Relaxed structures: NbRu3Si2

In NbRu3Si2, one Ru atom in 12 (13-fold site) was replaced by Mn or Ni. All runs used one cell of 24 atoms, in which the atoms and the lattice relaxed.

NbRu3Si2 (P4/mmm), relaxed in HSE06:
{"group": "P4/mmm", "cell": {"a": 2.903, "c": 9.432}, "sites": [["Nb", "1a", 0, 0, 0], ["Ru", "1d", 0.5, 0.5, 0.5], ["Ru", "2h", 0.5, 0.5, 0.1981], ["Si", "2g", 0, 0, 0.3412]]}

Mn substituting for Ru (13-fold site) in NbRu3Si2 (P4/mmm), 1 in 12, relaxed in r2SCAN:
{"group": "I4mm", "cell": {"a": 5.845, "c": 18.721}, "sites": [["Mn", "2a", 0, 0, 0.3432], ["Nb", "8c", 0.2494, 0.2494, 0.252], ["Ru", "2a", 0, 0, 0.0004], ["Ru", "2a", 0, 0, 0.1536], ["Ru", "2a", 0, 0, 0.4972], ["Ru", "2a", 0, 0, 0.6504], ["Ru", "2a", 0, 0, 0.8494], ["Ru", "4b", 0, 0.5, 0.0004], ["Ru", "4b", 0, 0.5, 0.1528], ["Ru", "4b", 0, 0.5, 0.3486], ["Si", "8c", 0.243, 0.243, 0.419], ["Si", "8c", 0.2482, 0.2482, 0.0796]]}

Mn substituting for Ru (13-fold site) in NbRu3Si2 (P4/mmm), 1 in 12, relaxed in PBEsol:
{"group": "I4mm", "cell": {"a": 5.826, "c": 18.661}, "sites": [["Mn", "2a", 0, 0, 0.3437], ["Nb", "8c", 0.2489, 0.2489, 0.2519], ["Ru", "2a", 0, 0, 0.1535], ["Ru", "2a", 0, 0, 0.4979], ["Ru", "2a", 0, 0, 0.6517], ["Ru", "2a", 0, 0, 0.8484], ["Ru", "2a", 0, 0, 0.9999], ["Ru", "4b", 0, 0.5, 0.0003], ["Ru", "4b", 0, 0.5, 0.1532], ["Ru", "4b", 0, 0.5, 0.3481], ["Si", "8c", 0.244, 0.244, 0.419], ["Si", "8c", 0.2488, 0.2488, 0.0797]]}

Mn substituting for Ru (13-fold site) in NbRu3Si2 (P4/mmm), 1 in 12, relaxed in HSE06:
{"group": "I4mm", "cell": {"a": 5.828, "c": 18.578}, "sites": [["Mn", "2a", 0, 0, 0.3413], ["Nb", "8c", 0.2492, 0.2492, 0.7522], ["Ru", "2a", 0, 0, 0.003], ["Ru", "2a", 0, 0, 0.1562], ["Ru", "2a", 0, 0, 0.4963], ["Ru", "2a", 0, 0, 0.6498], ["Ru", "2a", 0, 0, 0.8513], ["Ru", "4b", 0, 0.5, 0.1526], ["Ru", "4b", 0, 0.5, 0.3473], ["Ru", "4b", 0, 0.5, 0.4996], ["Si", "8c", 0.2418, 0.2418, 0.4187], ["Si", "8c", 0.2472, 0.2472, 0.0799]]}

Ni substituting for Ru (13-fold site) in NbRu3Si2 (P4/mmm), 1 in 12, relaxed in r2SCAN:
{"group": "I4mm", "cell": {"a": 5.764, "c": 19.3}, "sites": [["Nb", "8c", 0.2493, 0.2493, 0.7499], ["Ni", "2a", 0, 0, 0.3515], ["Ru", "2a", 0, 0, 0.1489], ["Ru", "2a", 0, 0, 0.4927], ["Ru", "2a", 0, 0, 0.6447], ["Ru", "2a", 0, 0, 0.8498], ["Ru", "2a", 0, 0, 0.9981], ["Ru", "4b", 0, 0.5, 0.0032], ["Ru", "4b", 0, 0.5, 0.1515], ["Ru", "4b", 0, 0.5, 0.3518], ["Si", "8c", 0.2483, 0.2483, 0.0793], ["Si", "8c", 0.2491, 0.2491, 0.9212]]}

Ni substituting for Ru (13-fold site) in NbRu3Si2 (P4/mmm), 1 in 12, relaxed in PBEsol:
{"group": "I4mm", "cell": {"a": 5.759, "c": 19.137}, "sites": [["Nb", "8c", 0.2493, 0.2493, 0.75], ["Ni", "2a", 0, 0, 0.3522], ["Ru", "2a", 0, 0, 0.001], ["Ru", "2a", 0, 0, 0.1516], ["Ru", "2a", 0, 0, 0.4959], ["Ru", "2a", 0, 0, 0.6478], ["Ru", "2a", 0, 0, 0.8508], ["Ru", "4b", 0, 0.5, 0.1503], ["Ru", "4b", 0, 0.5, 0.3492], ["Ru", "4b", 0, 0.5, 0.5], ["Si", "8c", 0.2487, 0.2487, 0.0791], ["Si", "8c", 0.25, 0.25, 0.4214]]}

Ni substituting for Ru (13-fold site) in NbRu3Si2 (P4/mmm), 1 in 12, relaxed in HSE06:
{"group": "I4mm", "cell": {"a": 5.74, "c": 19.196}, "sites": [["Nb", "8c", 0.2487, 0.2487, 0.7496], ["Ni", "2a", 0, 0, 0.3518], ["Ru", "2a", 0, 0, 0.1494], ["Ru", "2a", 0, 0, 0.4924], ["Ru", "2a", 0, 0, 0.6444], ["Ru", "2a", 0, 0, 0.8506], ["Ru", "2a", 0, 0, 0.9989], ["Ru", "4b", 0, 0.5, 0.0028], ["Ru", "4b", 0, 0.5, 0.1509], ["Ru", "4b", 0, 0.5, 0.3516], ["Si", "8c", 0.248, 0.248, 0.0795], ["Si", "8c", 0.2485, 0.2485, 0.9215]]}
